Trigonal In3Ga2PSb4 from first principles

In3Ga2PSb4 was built from In3Ga2AsSb4 (R3m; itself made from InSb by substitution) by replacing As by P.

Method
The geometry is from PBE (VASP, 520 eV cutoff) under symmetry constraints. Values from the machine-learned potential PET-OMAD-S follow a separate relaxation.

Computing times, on virtual CPUs of a shared server
Method | k-points | One run
PBE (VASP) | 9×9×9 | 5.4 min on 8 CPUs
PET-OMAD-S | n/a | under 1 s on 1 CPU
One run is the wall time to compute the 10-atom cell from scratch, at fixed geometry with those k-points, plus any analysis of its bands, orbitals and charges, which differs between methods.

The formation energy's elemental references include orthorhombic P.

Properties
Method | Formation energy (eV/atom) | Volume per atom (Å³) | Bulk modulus (GPa)
PBE | −0.134 | 31.81 | n/a
PET-OMAD-S | −0.096 | 30.18 | 46

It has no band gap in PBE.

Stability
At 0 K, PET-OMAD-S finds no imaginary vibration in a supercell of 40 atoms.

Structure
The crystal is trigonal (R3m). Its primitive cell in POSCAR format:
In3Ga2PSb4
1.0
-4.4775 0 0
2.2387 -3.8776 0
2.2387 1.2925 18.3193
Ga P In Sb
2 1 3 4
Direct
0.1898 0.5949 0.7847
0.606 0.803 0.409
0.1027 0.5513 0.654
0.992 0.996 0.988
0.4088 0.2044 0.6132
0.8021 0.401 0.2031
0.8882 0.9441 0.8322
0.3039 0.1519 0.4558
0.5082 0.7541 0.2622
0.6984 0.3492 0.0476